Orthorhombic Zr4TiVN6 from first principles

Zr4TiVN6 was derived from Zr4TiTaN6 (Amm2; itself made from ZrN by substitution) by replacing Ta by V.

The geometry is from r2SCAN (VASP, 520 eV cutoff) under symmetry constraints. Values from PBEsol (VASP) and the machine-learned potential PET-OMat-S follow a separate relaxation.

Computing times, on virtual CPUs of a shared Intel Xeon server
Method | k-points | One run
r2SCAN (VASP) | 11×6×11 | 3.9 min on 8 CPUs
PBEsol (VASP) | 11×6×11 | 2.6 min on 6 CPUs
PET-OMat-S | n/a | under 1 s on 1 CPU
One run is the wall time to compute the 12-atom cell from scratch, at fixed geometry with those k-points, plus any analysis of its bands, orbitals and charges, which differs between methods.

The density of states is a broadened average over interpolated bands, and can be 20% or more from the value at the Fermi level itself.

The crystal is orthorhombic (Amm2). Its primitive cell in extended XYZ format, in Å:
12
Lattice="-3.0868 0 0 0 0 5.3943 1.5434 7.9982 0" pbc="T T T"
N -1.543 7.956 4.02
N -1.543 7.956 1.375
N -1.543 2.739 3.992
N -1.543 2.739 1.403
N 0 5.303 3.968
N 0 5.303 1.426
Ti -1.543 6.143 2.697
Zr -1.543 0.913 2.697
Zr 0 1.792 0
Zr -1.543 4.44 0
Zr 0 7.095 0
V 0 3.608 2.697

Property | r2SCAN | PBEsol | PET-OMat-S
Formation energy (eV/atom) | −1.721 | −1.711 | −1.556
Volume per atom (Å³) | 11.10 | 10.84 | 11.16
Bulk modulus (GPa) | n/a | n/a | 235
Density of states within 0.4 eV of E_F (states/eV per atom) | 0.39 | 0.39 | n/a

It has no band gap in r2SCAN, and the states at the Fermi level are mainly Zr d and V d.

At 0 K, PET-OMat-S finds no imaginary vibration in a supercell of 48 atoms.